Relaxed structures: Ba2HfPbO6

A uniaxial stress strained Ba2HfPbO6 along [100]. Positive strain is tensile. The atoms and the rest of the lattice relaxed, so that the only stress is the imposed one.

Ba2HfPbO6 (P4/mmm), +1.5% uniaxial strain along [100], relaxed in PBE (Quantum ESPRESSO):
{"group": "Pmmm", "cell": {"a": 4.259, "b": 4.336, "c": 8.499}, "sites": [["Ba", "2t", 0.5, 0.5, 0.2477], ["Hf", "1a", 0, 0, 0], ["O", "1b", 0.5, 0, 0], ["O", "1d", 0.5, 0, 0.5], ["O", "1e", 0, 0.5, 0], ["O", "1g", 0, 0.5, 0.5], ["O", "2q", 0, 0, 0.2428], ["Pb", "1c", 0, 0, 0.5]]}

Ba2HfPbO6 (P4/mmm), +3% uniaxial strain along [100], relaxed in PBE (Quantum ESPRESSO):
{"group": "Pmmm", "cell": {"a": 4.246, "b": 4.4, "c": 8.473}, "sites": [["Ba", "2t", 0.5, 0.5, 0.2478], ["Hf", "1a", 0, 0, 0], ["O", "1b", 0.5, 0, 0], ["O", "1d", 0.5, 0, 0.5], ["O", "1e", 0, 0.5, 0], ["O", "1g", 0, 0.5, 0.5], ["O", "2q", 0, 0, 0.2428], ["Pb", "1c", 0, 0, 0.5]]}

Ba2HfPbO6 (P4/mmm), +4.5% uniaxial strain along [100], relaxed in PBE (Quantum ESPRESSO):
{"group": "Pmmm", "cell": {"a": 4.234, "b": 4.464, "c": 8.448}, "sites": [["Ba", "2t", 0.5, 0.5, 0.248], ["Hf", "1a", 0, 0, 0], ["O", "1b", 0.5, 0, 0], ["O", "1d", 0.5, 0, 0.5], ["O", "1e", 0, 0.5, 0], ["O", "1g", 0, 0.5, 0.5], ["O", "2q", 0, 0, 0.2429], ["Pb", "1c", 0, 0, 0.5]]}

Ba2HfPbO6 (P4/mmm), +4.5% uniaxial strain along [100], other dimensions held, relaxed in PBE (Quantum ESPRESSO):
{"group": "Pmmm", "cell": {"a": 4.272, "b": 4.464, "c": 8.527}, "sites": [["Ba", "2t", 0.5, 0.5, 0.2477], ["Hf", "1a", 0, 0, 0], ["O", "1b", 0.5, 0, 0], ["O", "1d", 0.5, 0, 0.5], ["O", "1e", 0, 0.5, 0], ["O", "1g", 0, 0.5, 0.5], ["O", "2q", 0, 0, 0.2421], ["Pb", "1c", 0, 0, 0.5]]}
